Relaxed structures: TaV4Mo

In TaV4Mo, one V atom in 16 was replaced by Fe or Nb. All runs used one cell of 24 atoms, in which the atoms and the lattice relaxed.

Fe substituting for V in TaV4Mo (F-43m), 1 in 16, relaxed in PBEsol:
{"group": "R3m", "cell": {"a": 9.857, "c": 12.06}, "sites": [["Fe", "3a", 0, 0, 0.3755], ["Mo", "3a", 0, 0, 0.0013], ["Mo", "9b", 0.1676, 0.3352, 0.3332], ["Ta", "3a", 0, 0, 0.7488], ["Ta", "9b", 0.0006, 0.5003, 0.7498], ["V", "9b", 0.0002, 0.5001, 0.375], ["V", "9b", 0.0826, 0.1653, 0.5385], ["V", "9b", 0.1646, 0.0823, 0.2114], ["V", "18c", 0.0001, 0.2505, 0.8751]]}

Nb substituting for V in TaV4Mo (F-43m), 1 in 16, relaxed in PBEsol:
{"group": "R3m", "cell": {"a": 9.939, "c": 12.174}, "sites": [["Mo", "3a", 0, 0, 0.9994], ["Mo", "9b", 0.1685, 0.337, 0.3333], ["Nb", "3a", 0, 0, 0.3745], ["Ta", "3a", 0, 0, 0.7506], ["Ta", "9b", 0.0036, 0.5018, 0.7503], ["V", "9b", 0.0001, 0.5001, 0.375], ["V", "9b", 0.0846, 0.1692, 0.5444], ["V", "9b", 0.1694, 0.0847, 0.2056], ["V", "18c", 0.0839, 0.4172, 0.5416]]}
